AuMg3Zn2 (Amm2)

AuMg3Zn2 was derived from AgZn5 (P-62m) by replacing 60% of the Zn by Mg in an ordered pattern, then replacing Ag by Au.

We optimised the atoms and lattice with plane-wave r2SCAN in our DFT code, keeping the symmetry. For comparison we relaxed it with the hybrid HSE06 (our DFT code), PBEsol (our DFT code) and the machine-learned potential PET-OMat-S.

Computing times, on virtual CPUs of a shared AMD EPYC server
Method | k-points | One run
r2SCAN (our DFT code) | 9×9×9 | 1.7 min on 1 CPU
PBEsol (our DFT code) | 9×9×9 | 60 s on 1 CPU
r2SCAN+D4 (VASP) | 9×9×9 | not given
HSE06 (our DFT code) | 7×7×7 | 62 s on 4 CPUs
PET-OMat-S | n/a | under 1 s on 1 CPU
One run is the wall time to compute the 6-atom cell from scratch, at fixed geometry with those k-points, plus any analysis of its bands, orbitals and charges, which differs between methods.

HSE06 tends to make a metal's bands too wide and its moments too large, so a GGA is often nearer to measurement. The density of states is a broadened average over interpolated bands, and can be 20% or more from the value at the Fermi level itself.

The crystal is orthorhombic (Amm2). Its primitive cell in POSCAR format:
AuMg3Zn2
1.0
5.0282 -0.0321 0
-2.5419 4.4028 0
0 0 4.6803
Mg Zn Au
3 2 1
Direct
0.3479 0.6936 0
0.6521 0.3457 0
0 0.3013 0.5
0.3193 0.9871 0.5
0.6807 0.6678 0.5
0 0.0045 0

Property | r2SCAN | HSE06 | PBEsol | PET-OMat-S
Formation energy (eV/atom) | −0.244 | −0.242 | −0.240 | −0.249
Volume per atom (Å³) | 17.21 | 17.63 | 17.04 | 17.73
Bulk modulus (GPa) | n/a | 63 | 68 | 60
Density of states at E_F (states/eV per atom) | 0.22 | 0.20 | 0.24 | n/a
Shear modulus (GPa) | n/a | n/a | 35 | 27
Debye temperature from elasticity (K) | n/a | n/a | 299 | 263
Highest phonon at Γ (cm⁻¹) | 312 | 294 | 309 | 297

It has no band gap in r2SCAN. It has none in HSE06 either. mBEEF in the program VASP has no result, as its relaxation didn't settle in 14 steps.

At 0 K, r2SCAN finds no imaginary vibration at the zone centre.